Relaxed structures: YBaCuFeO5

The amount of N in YBaCuFeO5 was varied, by putting it in place of one O atom (5-fold site) in cells of 36, 18 and 9 atoms. In each cell the atoms and the lattice relaxed.

YBaCuFeO5 (P4mm), spin-polarized, relaxed in PBEsol (Quantum ESPRESSO):
{"group": "P4mm", "cell": {"a": 3.852, "c": 7.541}, "sites": [["Ba", "1b", 0.5, 0.5, 0.9854], ["Cu", "1a", 0, 0, 0.2536], ["Fe", "1a", 0, 0, 0.6996], ["O", "1a", 0, 0, 0.9429], ["O", "2c", 0, 0.5, 0.2758], ["O", "2c", 0, 0.5, 0.6484], ["Y", "1b", 0.5, 0.5, 0.458]]}

N substituting for O (5-fold site) in YBaCuFeO5 (P4mm), 5% N, spin-polarized, relaxed in PBEsol (Quantum ESPRESSO):
{"group": "I4mm", "cell": {"a": 7.715, "c": 14.939}, "sites": [["Ba", "8c", 0.248, 0.248, 0.9911], ["Cu", "2a", 0, 0, 0.1271], ["Cu", "2a", 0, 0, 0.613], ["Cu", "4b", 0, 0.5, 0.1259], ["Fe", "2a", 0, 0, 0.355], ["Fe", "2a", 0, 0, 0.8501], ["Fe", "4b", 0, 0.5, 0.3507], ["N", "2a", 0, 0, 0.4699], ["O", "2a", 0, 0, 0.9724], ["O", "4b", 0, 0.5, 0.473], ["O", "8d", 0, 0.2466, 0.328], ["O", "8d", 0, 0.2499, 0.1391], ["O", "8d", 0, 0.2503, 0.6365], ["O", "8d", 0, 0.2512, 0.8237], ["Y", "8c", 0.2498, 0.2498, 0.7289]]}

N substituting for O (5-fold site) in YBaCuFeO5 (P4mm), 10% N, spin-polarized, relaxed in PBEsol (Quantum ESPRESSO):
18
Lattice="-3.8623 3.8623 0 -3.8623 -3.8623 0 3.8623 0 7.3972" pbc="T T T"
Cu -3.862 0 1.668
Cu 0 0 1.85
O -3.862 -1.936 2.04
O -5.798 0 2.04
O -1.926 0 2.04
O -3.862 1.936 2.04
Y -1.931 -1.931 3.388
Y -1.931 1.931 3.388
O 0 -1.918 4.842
O -1.918 0 4.842
O 1.918 0 4.842
O 0 1.918 4.842
Fe -3.862 0 5.209
Fe 0 0 5.246
O -3.862 0 7.026
N 0 0 6.963
Ba -1.931 -1.931 7.242
Ba -1.931 1.931 7.242

N substituting for O (5-fold site) in YBaCuFeO5 (P4mm), 20% N, spin-polarized, relaxed in PBEsol (Quantum ESPRESSO):
9
Lattice="3.864 0 0 0 3.864 0 0 0 7.3287" pbc="T T T"
Cu 0 0 1.689
O 1.932 0 2.015
O 0 1.932 2.015
Y 1.932 1.932 3.362
O 1.932 0 4.816
O 0 1.932 4.816
Fe 0 0 5.223
N 0 0 6.923
Ba 1.932 1.932 7.16
